Relaxed structures: In2Ga2P3As

In In2Ga2P3As, every Ga atom was replaced by B or Al. Each began in the structure of In2Ga2P3As, and the atoms and the lattice relaxed within its symmetry.

In2Ga2P3As (R3m), relaxed in LDA (VASP):
{"group": "R3m", "cell": {"a": 4.0, "c": 39.475}, "sites": [["As", "3a", 0, 0, 0.1884], ["Ga", "3a", 0, 0, 0.0029], ["Ga", "3a", 0, 0, 0.7468], ["In", "3a", 0, 0, 0.2539], ["In", "3a", 0, 0, 0.4953], ["P", "3a", 0, 0, 0.4315], ["P", "3a", 0, 0, 0.6875], ["P", "3a", 0, 0, 0.9438]]}

In2Ga2P3As (R3m), relaxed in TM (VASP):
{"group": "R3m", "cell": {"a": 4.024, "c": 39.867}, "sites": [["As", "3a", 0, 0, 0.1886], ["Ga", "3a", 0, 0, 0.0028], ["Ga", "3a", 0, 0, 0.7468], ["In", "3a", 0, 0, 0.2539], ["In", "3a", 0, 0, 0.495], ["P", "3a", 0, 0, 0.4313], ["P", "3a", 0, 0, 0.6875], ["P", "3a", 0, 0, 0.944]]}

In2Ga2P3As (R3m), relaxed in HSE06 (our DFT code):
{"group": "R3m", "cell": {"a": 4.05, "c": 39.958}, "sites": [["As", "3a", 0, 0, 0.8116], ["Ga", "3a", 0, 0, 0.2532], ["Ga", "3a", 0, 0, 0.9973], ["In", "3a", 0, 0, 0.5045], ["In", "3a", 0, 0, 0.7461], ["P", "3a", 0, 0, 0.0564], ["P", "3a", 0, 0, 0.3125], ["P", "3a", 0, 0, 0.5683]]}

In2Ga2P3As (R3m), relaxed in HISS (our DFT code):
{"group": "R3m", "cell": {"a": 4.022, "c": 39.701}, "sites": [["As", "3a", 0, 0, 0.8116], ["Ga", "3a", 0, 0, 0.2532], ["Ga", "3a", 0, 0, 0.9973], ["In", "3a", 0, 0, 0.5045], ["In", "3a", 0, 0, 0.7461], ["P", "3a", 0, 0, 0.0565], ["P", "3a", 0, 0, 0.3125], ["P", "3a", 0, 0, 0.5683]]}

In2B2P3As (R3m), unstable to distortion according to a learned potential, relaxed in PBEsol (our DFT code):
{"group": "R3m", "cell": {"a": 3.621, "c": 38.405}, "sites": [["As", "3a", 0, 0, 0.191], ["B", "3a", 0, 0, 0.0073], ["B", "3a", 0, 0, 0.74], ["In", "3a", 0, 0, 0.258], ["In", "3a", 0, 0, 0.4869], ["P", "3a", 0, 0, 0.4211], ["P", "3a", 0, 0, 0.6891], ["P", "3a", 0, 0, 0.9566]]}

In2B2P3As (R3m), unstable to distortion according to a learned potential, relaxed in LDA (VASP):
{"group": "R3m", "cell": {"a": 3.598, "c": 38.156}, "sites": [["As", "3a", 0, 0, 0.809], ["B", "3a", 0, 0, 0.2599], ["B", "3a", 0, 0, 0.9928], ["In", "3a", 0, 0, 0.513], ["In", "3a", 0, 0, 0.7421], ["P", "3a", 0, 0, 0.0435], ["P", "3a", 0, 0, 0.3109], ["P", "3a", 0, 0, 0.5787]]}

In2B2P3As (R3m), unstable to distortion according to a learned potential, relaxed in HSE06 (our DFT code):
{"group": "R3m", "cell": {"a": 3.692, "c": 37.944}, "sites": [["As", "3a", 0, 0, 0.1901], ["B", "3a", 0, 0, 0.006], ["B", "3a", 0, 0, 0.7403], ["In", "3a", 0, 0, 0.2574], ["In", "3a", 0, 0, 0.4896], ["P", "3a", 0, 0, 0.4229], ["P", "3a", 0, 0, 0.689], ["P", "3a", 0, 0, 0.9548]]}

In2B2P3As (R3m), unstable to distortion according to a learned potential, relaxed in HISS (our DFT code):
{"group": "R3m", "cell": {"a": 3.677, "c": 37.716}, "sites": [["As", "3a", 0, 0, 0.81], ["B", "3a", 0, 0, 0.2596], ["B", "3a", 0, 0, 0.9941], ["In", "3a", 0, 0, 0.5102], ["In", "3a", 0, 0, 0.7427], ["P", "3a", 0, 0, 0.0456], ["P", "3a", 0, 0, 0.3111], ["P", "3a", 0, 0, 0.5768]]}

In2Al2P3As (R3m), relaxed in LDA (VASP):
{"group": "R3m", "cell": {"a": 4.018, "c": 39.488}, "sites": [["Al", "3a", 0, 0, 0.2528], ["Al", "3a", 0, 0, 0.9971], ["As", "3a", 0, 0, 0.8117], ["In", "3a", 0, 0, 0.5045], ["In", "3a", 0, 0, 0.7461], ["P", "3a", 0, 0, 0.0565], ["P", "3a", 0, 0, 0.3127], ["P", "3a", 0, 0, 0.5685]]}

In2Al2P3As (R3m), relaxed in TM (VASP):
{"group": "R3m", "cell": {"a": 4.027, "c": 39.78}, "sites": [["Al", "3a", 0, 0, 0.0031], ["Al", "3a", 0, 0, 0.7469], ["As", "3a", 0, 0, 0.1884], ["In", "3a", 0, 0, 0.2539], ["In", "3a", 0, 0, 0.495], ["P", "3a", 0, 0, 0.431], ["P", "3a", 0, 0, 0.6875], ["P", "3a", 0, 0, 0.9442]]}

In2Al2P3As (R3m), relaxed in HISS (our DFT code):
{"group": "R3m", "cell": {"a": 4.033, "c": 39.675}, "sites": [["Al", "3a", 0, 0, 0.0027], ["Al", "3a", 0, 0, 0.7471], ["As", "3a", 0, 0, 0.1883], ["In", "3a", 0, 0, 0.2539], ["In", "3a", 0, 0, 0.4956], ["P", "3a", 0, 0, 0.4316], ["P", "3a", 0, 0, 0.6874], ["P", "3a", 0, 0, 0.9434]]}

In2Al2P3As (R3m), held on the lattice of In2Ga2P3As, relaxed in LDA (VASP):
{"group": "R3m", "cell": {"a": 4.001, "c": 39.483}, "sites": [["Al", "3a", 0, 0, 0.2529], ["Al", "3a", 0, 0, 0.9972], ["As", "3a", 0, 0, 0.8116], ["In", "3a", 0, 0, 0.5046], ["In", "3a", 0, 0, 0.7462], ["P", "3a", 0, 0, 0.0564], ["P", "3a", 0, 0, 0.3126], ["P", "3a", 0, 0, 0.5685]]}

In2Al2P3As (R3m), held on the lattice of In2Ga2P3As, relaxed in TM (VASP):
{"group": "R3m", "cell": {"a": 4.022, "c": 39.842}, "sites": [["Al", "3a", 0, 0, 0.2531], ["Al", "3a", 0, 0, 0.9969], ["As", "3a", 0, 0, 0.8115], ["In", "3a", 0, 0, 0.505], ["In", "3a", 0, 0, 0.7462], ["P", "3a", 0, 0, 0.0558], ["P", "3a", 0, 0, 0.3125], ["P", "3a", 0, 0, 0.569]]}

In2Al2P3As (R3m), held on the lattice of In2Ga2P3As, relaxed in HSE06 (our DFT code):
{"group": "R3m", "cell": {"a": 4.05, "c": 39.958}, "sites": [["Al", "3a", 0, 0, 0.2531], ["Al", "3a", 0, 0, 0.9972], ["As", "3a", 0, 0, 0.8117], ["In", "3a", 0, 0, 0.5046], ["In", "3a", 0, 0, 0.7461], ["P", "3a", 0, 0, 0.0563], ["P", "3a", 0, 0, 0.3126], ["P", "3a", 0, 0, 0.5686]]}

In2Al2P3As (R3m), held on the lattice of In2Ga2P3As, relaxed in HISS (our DFT code):
{"group": "R3m", "cell": {"a": 4.022, "c": 39.702}, "sites": [["Al", "3a", 0, 0, 0.253], ["Al", "3a", 0, 0, 0.9973], ["As", "3a", 0, 0, 0.8117], ["In", "3a", 0, 0, 0.5044], ["In", "3a", 0, 0, 0.7462], ["P", "3a", 0, 0, 0.0565], ["P", "3a", 0, 0, 0.3126], ["P", "3a", 0, 0, 0.5683]]}
